Relaxed structures: MgI2

In MgI2, a fraction x of the Mg atoms was replaced by Zn. Every composition used one cell of 12 atoms with 4 of these sites, and the atoms and the lattice relaxed.

MgI2 (P-3m1), relaxed in rev-vdW-DF2 (VASP):
{"group": "P-3m1", "cell": {"a": 4.158, "c": 6.846}, "sites": [["I", "2d", "1/3", "2/3", 0.755], ["Mg", "1a", 0, 0, 0]]}

MgI2 (P-3m1), relaxed in LDA (SIESTA):
{"group": "P-3m1", "cell": {"a": 4.079, "c": 6.554}, "sites": [["I", "2d", "1/3", "2/3", 0.7446], ["Mg", "1a", 0, 0, 0]]}

Mg3ZnI8 (P-3m1), relaxed in LDA (SIESTA):
{"group": "P-3m1", "cell": {"a": 8.088, "c": 6.506}, "sites": [["I", "2d", "1/3", "2/3", 0.2613], ["I", "6i", 0.1628, 0.3256, 0.7483], ["Mg", "3e", 0, 0.5, 0], ["Zn", "1a", 0, 0, 0]]}

MgZnI4 (P2/m), relaxed in rev-vdW-DF2 (VASP):
{"group": "P2/m", "cell": {"a": 6.793, "b": 4.098, "c": 7.127, "beta": 90.13}, "sites": [["I", "2m", 0.2471, 0, 0.6705], ["I", "2n", 0.2409, 0.5, 0.162], ["Mg", "1f", 0, 0.5, 0.5], ["Zn", "1a", 0, 0, 0]]}

MgZnI4 (P2/m), relaxed in LDA (SIESTA):
{"group": "P2/m", "cell": {"a": 6.459, "b": 3.994, "c": 6.966, "beta": 90.03}, "sites": [["I", "2m", 0.2581, 0, 0.6736], ["I", "2n", 0.2478, 0.5, 0.1593], ["Mg", "1f", 0, 0.5, 0.5], ["Zn", "1a", 0, 0, 0]]}

MgZn3I8 (P-3m1), relaxed in LDA (SIESTA):
{"group": "P-3m1", "cell": {"a": 7.944, "c": 6.409}, "sites": [["I", "2d", "1/3", "2/3", 0.2439], ["I", "6i", 0.17, 0.3399, 0.7455], ["Mg", "1a", 0, 0, 0], ["Zn", "3e", 0, 0.5, 0]]}

ZnI2 (P-3m1), relaxed in rev-vdW-DF2 (VASP):
{"group": "P-3m1", "cell": {"a": 4.054, "c": 6.744}, "sites": [["I", "2d", "1/3", "2/3", 0.2424], ["Zn", "1a", 0, 0, 0]]}

ZnI2 (P-3m1), relaxed in LDA (SIESTA):
{"group": "P-3m1", "cell": {"a": 3.936, "c": 6.358}, "sites": [["I", "2d", "1/3", "2/3", 0.2508], ["Zn", "1a", 0, 0, 0]]}
